Relaxed structures: Sc3C2

The crystal structure of Sc3C2 was changed from P-3m1 to R-3m or R-3c. The composition was held, and the atoms and the lattice relaxed within each structure's symmetry.

Sc3C2 (P-3m1), relaxed in LDA (GPAW):
{"group": "P-3m1", "cell": {"a": 3.298, "c": 8.195}, "sites": [["C", "2d", "1/3", "2/3", 0.8262], ["Sc", "1a", 0, 0, 0], ["Sc", "2d", "1/3", "2/3", 0.2991]]}

Sc3C2 (R-3m), unstable to distortion according to a learned potential, relaxed in OFR2 (VASP):
{"group": "R-3m", "cell": {"a": 3.348, "c": 25.5}, "sites": [["C", "6c", 0, 0, 0.39], ["Sc", "3a", 0, 0, 0], ["Sc", "6c", 0, 0, 0.2361]]}

Sc3C2 (R-3c), relaxed in LDA (GPAW):
{"group": "R-3c", "cell": {"a": 5.631, "c": 15.77}, "sites": [["C", "12c", 0, 0, 0.1539], ["Sc", "18e", 0, 0.3096, 0.25]]}

Sc3C2 (R-3c), relaxed in OFR2 (VASP):
{"group": "R-3c", "cell": {"a": 5.703, "c": 16.07}, "sites": [["C", "12c", 0, 0, 0.1546], ["Sc", "18e", 0, 0.3113, 0.75]]}
